Relaxed structures: Cu4OS

Films of Cu4OS with (110) faces were cut to different thicknesses. Each has the bulk's composition, and bare surfaces. The in-plane lattice was held at the bulk's, and all atoms relaxed.

The (110) surface of Cu4OS (P-43m), 6.4 Å film, relaxed in PBEsol (Quantum ESPRESSO):
12
Lattice="4.5306 0 0 0 6.4073 0 0 0 19.2098" pbc="T T F"
S 0.032 3.204 7.457
Cu 0.645 0 7.868
Cu 3.379 1.564 8.171
Cu 3.379 4.844 8.171
O 2.414 0 8.516
Cu 1.477 3.204 9.023
Cu 1.477 0 10.187
O 2.414 3.204 10.694
Cu 3.379 1.64 11.039
Cu 3.379 4.767 11.039
Cu 0.645 3.204 11.342
S 0.032 0 11.753
